Crystal record: HfMo3CN3 (Amm2)

HfMo3CN3 was derived from HfNb3CN3 (Amm2; itself made from NbN by substitution) by replacing Nb by Mo.

r2SCAN: meta-GGA DFT (our DFT code), gave the structure
HSE06: hybrid DFT (our DFT code), at the r2SCAN geometry
PBEsol: plane-wave DFT (our DFT code), relaxed for itself
SevenNet-l3i5: machine-learned potential, relaxed for itself

Computing times, on virtual CPUs of a shared AMD EPYC server
Method | k-points | One run
r2SCAN (our DFT code) | 12×7×7 | 85 s on 1 CPU
r2SCAN (VASP) | 12×7×7 | not given
PBEsol (our DFT code) | 12×7×7 | 56 s on 1 CPU
r2SCAN+SOC (our DFT code) | 12×7×7 | 97 s on 2 CPUs
TM (VASP) | 12×7×7 | not given
HSE06 (our DFT code) | 10×6×6 | 80 s on 4 CPUs
HISS (our DFT code) | 10×6×6 | 82 s on 4 CPUs
SevenNet-l3i5 | n/a | under 1 s on 1 CPU
PBEsol+DMFT (w2dynamics) | 14×8×8 | not given
One run is the wall time to compute the 8-atom cell from scratch, at fixed geometry with those k-points, plus any analysis of its bands, orbitals and charges, which differs between methods. DMFT's k-points and times are for primitive cells, which can have fewer atoms, and one run covers its bands and all the iterations of its loop.

A machine-learned potential finds that this structure, once disturbed, distorts and gains at least 6 meV per atom. The formation energy's elemental references include diamond-cubic C. HSE06 tends to make a metal's bands too wide and its moments too large, so a GGA is often nearer to measurement. The density of states is a broadened average over interpolated bands, and can be 20% or more from the value at the Fermi level itself.

The crystal is orthorhombic (Amm2). Its primitive cell in POSCAR format:
HfMo3CN3
1.0
2.9961 0 0
0 3.0143 4.7633
0 -3.0143 4.7633
C N Mo Hf
1 3 3 1
Direct
0.5 0.006 0.006
0 0.5024 0.9879
0.5 0.5455 0.5455
0 0.9879 0.5024
0 0.7071 0.2357
0.5 0.7743 0.7743
0 0.2357 0.7071
0.5 0.241 0.241

Formation energy (eV/atom): r2SCAN gives −0.583, PBEsol gives −0.610, SevenNet-l3i5 gives −0.519
Volume per atom (Å³): r2SCAN gives 10.75, PBEsol gives 10.36, SevenNet-l3i5 gives 11.19
Density of states at E_F (states/eV per atom): r2SCAN gives 0.42, HSE06 gives 0.33, PBEsol gives 0.55
Highest phonon at Γ (cm⁻¹): PBEsol gives 656, SevenNet-l3i5 gives 648

It has no band gap in r2SCAN, and the states at the Fermi level are mainly Mo d. It has none in HSE06 or HISS either. In VASP, r2SCAN gives a formation energy of −0.630 eV/atom. Dynamical mean-field theory (PBEsol+DMFT in w2dynamics; U = 3.7 eV and J = 0.53 eV on Mo d; a static U of 6 eV on N p) describes the paramagnet at 600 K. Such results depend on U and J, and some true Mott insulators stay metals. The paramagnet is a Fermi liquid. It has a mass enhancement of 1.1 and no large unscreened d moment.

At 0 K, PBEsol finds it unstable against strain.